Relaxed structures: MgZnSi2Sb3P

A uniaxial stress strained MgZnSi2Sb3P along [001]. Positive strain is tensile. Indices refer to the conventional cell of the ordered crystal (P1). The atoms and the rest of the lattice relaxed, so that the only stress is the imposed one.

MgZnSi2Sb3P (P1), -1.6% uniaxial strain along [001], relaxed in HSE06:
8
Lattice="-4.5891 5.4856 0.0278 -4.4297 -1.1811 5.3907 7 0.027 0.0295" pbc="T T T"
Sb 2.469 0.562 0.849
Si -1.107 3.744 1.519
Sb -5.698 4.296 2.123
Si -4.37 2.204 2.778
P -2.196 2.667 3.213
Zn -1.056 0.672 3.999
Sb -5.592 1.137 4.756
Mg -2.035 4.17 5.235

MgZnSi2Sb3P (P1), -1.6% uniaxial strain along [001], relaxed in PBEsol:
8
Lattice="-4.5767 5.4541 0.0465 -4.4178 -1.1559 5.372 6.9752 0.022 0.0234" pbc="T T T"
Sb 2.448 0.571 0.831
Si -1.096 3.727 1.526
Sb -5.669 4.316 2.147
Si -4.363 2.204 2.779
P -2.183 2.632 3.208
Zn -1.062 0.686 4.004
Sb -5.591 1.134 4.752
Mg -2.034 4.138 5.206

MgZnSi2Sb3P (P1), -1.6% uniaxial strain along [001], relaxed in r2SCAN:
8
Lattice="-4.5989 5.4807 0.0402 -4.4454 -1.173 5.394 7.0111 0.0238 0.0175" pbc="T T T"
Sb 2.468 0.568 0.832
Si -1.111 3.739 1.525
Sb -5.709 4.31 2.141
Si -4.38 2.207 2.787
P -2.2 2.655 3.222
Zn -1.065 0.678 4.002
Sb -5.619 1.133 4.76
Mg -2.049 4.165 5.237

MgZnSi2Sb3P (P1), -0.8% uniaxial strain along [001], relaxed in HSE06:
8
Lattice="-4.6353 5.479 0.041 -4.4735 -1.166 5.3878 7.0569 0.0161 0.0173" pbc="T T T"
Sb 2.488 0.557 0.842
Si -1.123 3.735 1.522
Sb 1.296 4.311 2.149
Si -4.411 2.21 2.784
P -2.227 2.667 3.215
Zn -1.072 0.678 3.995
Sb -5.653 1.144 4.755
Mg -2.061 4.17 5.238

MgZnSi2Sb3P (P1), -0.8% uniaxial strain along [001], relaxed in PBEsol:
8
Lattice="-4.6229 5.4467 0.0589 -4.4613 -1.1411 5.369 7.0319 0.0108 0.0114" pbc="T T T"
Sb 2.469 0.566 0.824
Si -1.113 3.717 1.528
Sb -5.733 4.312 2.155
Si -4.403 2.21 2.786
P -2.215 2.633 3.21
Zn -1.078 0.692 3.998
Sb -5.653 1.139 4.749
Mg -2.058 4.138 5.21

MgZnSi2Sb3P (P1), -0.8% uniaxial strain along [001], relaxed in r2SCAN:
8
Lattice="-4.6452 5.4741 0.0535 -4.4894 -1.158 5.3913 7.0681 0.0128 0.0052" pbc="T T T"
Sb 2.487 0.563 0.825
Si -1.128 3.73 1.528
Sb -5.772 4.309 2.15
Si -4.421 2.214 2.793
P -2.231 2.656 3.224
Zn -1.081 0.683 3.998
Sb -5.68 1.141 4.759
Mg -2.075 4.166 5.24

MgZnSi2Sb3P (P1), +0.8% uniaxial strain along [001], relaxed in HSE06:
8
Lattice="-4.7261 5.4663 0.0644 -4.5602 -1.1394 5.3821 7.1707 -0.0043 -0.0059" pbc="T T T"
Sb 2.527 0.548 0.827
Si -1.155 3.72 1.526
Sb 1.286 4.286 2.14
Si -4.491 2.222 2.795
P -2.288 2.667 3.217
Zn -1.101 0.687 3.987
Sb -5.771 1.156 4.752
Mg -2.112 4.168 5.242

MgZnSi2Sb3P (P1), +0.8% uniaxial strain along [001], relaxed in PBEsol:
8
Lattice="-4.7145 5.4334 0.0809 -4.5473 -1.1145 5.3628 7.1453 -0.0109 -0.0116" pbc="T T T"
Sb 2.512 0.557 0.81
Si -1.147 3.698 1.53
Sb -5.86 4.305 2.166
Si -4.483 2.221 2.798
P -2.277 2.634 3.213
Zn -1.109 0.702 3.984
Sb -5.775 1.148 4.743
Mg -2.105 4.137 5.216

MgZnSi2Sb3P (P1), +0.8% uniaxial strain along [001], relaxed in r2SCAN:
8
Lattice="-4.7365 5.4609 0.076 -4.5753 -1.1312 5.3854 7.1821 -0.0079 -0.017" pbc="T T T"
Sb 2.527 0.554 0.812
Si -1.16 3.713 1.532
Sb -5.896 4.305 2.162
Si -4.501 2.225 2.805
P -2.292 2.655 3.227
Zn -1.111 0.692 3.989
Sb -5.799 1.151 4.755
Mg -2.125 4.164 5.243

MgZnSi2Sb3P (P1), +1.6% uniaxial strain along [001], relaxed in HSE06:
8
Lattice="-4.7709 5.46 0.0744 -4.6027 -1.1275 5.3791 7.2276 -0.0138 -0.0163" pbc="T T T"
Sb 2.547 0.544 0.82
Si -1.17 3.712 1.528
Sb 1.281 4.274 2.135
Si -4.53 2.227 2.8
P -2.318 2.666 3.218
Zn -1.115 0.691 3.982
Sb -5.829 1.16 4.749
Mg -2.136 4.167 5.243

MgZnSi2Sb3P (P1), +1.6% uniaxial strain along [001], relaxed in PBEsol:
8
Lattice="-4.7597 5.4268 0.0906 -4.5898 -1.1026 5.3596 7.202 -0.0212 -0.0225" pbc="T T T"
Sb 2.534 0.553 0.803
Si -1.164 3.689 1.531
Sb -5.922 4.3 2.171
Si -4.522 2.226 2.804
P -2.307 2.634 3.214
Zn -1.124 0.706 3.977
Sb -5.835 1.151 4.74
Mg -2.127 4.137 5.218

MgZnSi2Sb3P (P1), +1.6% uniaxial strain along [001], relaxed in r2SCAN:
8
Lattice="-4.7817 5.4549 0.086 -4.6178 -1.1193 5.3826 7.2392 -0.0178 -0.0277" pbc="T T T"
Sb 2.547 0.549 0.805
Si -1.176 3.705 1.534
Sb 1.281 4.284 2.14
Si -4.541 2.23 2.81
P -2.321 2.655 3.227
Zn -1.125 0.696 3.984
Sb -5.858 1.156 4.753
Mg -2.149 4.164 5.245

MgZnSi2Sb3P (P1), +1.6% uniaxial strain along [001], other dimensions held, relaxed in HSE06:
8
Lattice="-4.7563 5.4726 0.0532 -4.5893 -1.1517 5.385 7.2277 0.0052 0.0056" pbc="T T T"
Sb 2.552 0.552 0.833
Si -1.157 3.723 1.525
Sb 1.297 4.29 2.14
Si -4.515 2.221 2.792
P -2.302 2.67 3.218
Zn -1.1 0.685 3.989
Sb -5.81 1.148 4.746
Mg -2.109 4.176 5.251

MgZnSi2Sb3P (P1), +1.6% uniaxial strain along [001], other dimensions held, relaxed in PBEsol:
8
Lattice="-4.7436 5.4399 0.0703 -4.5766 -1.1275 5.366 7.202 -0.0002 -0.0004" pbc="T T T"
Sb 2.54 0.562 0.816
Si -1.15 3.702 1.529
Sb -5.906 4.297 2.155
Si -4.506 2.22 2.797
P -2.29 2.639 3.216
Zn -1.108 0.7 3.985
Sb -5.816 1.139 4.737
Mg -2.099 4.147 5.227

MgZnSi2Sb3P (P1), +1.6% uniaxial strain along [001], other dimensions held, relaxed in r2SCAN:
8
Lattice="-4.7664 5.4681 0.0647 -4.6043 -1.1441 5.3885 7.2391 0.002 -0.0054" pbc="T T T"
Sb 2.552 0.558 0.817
Si -1.162 3.718 1.531
Sb 1.298 4.302 2.146
Si -4.525 2.224 2.802
P -2.305 2.658 3.228
Zn -1.109 0.69 3.992
Sb -5.838 1.143 4.749
Mg -2.122 4.172 5.252
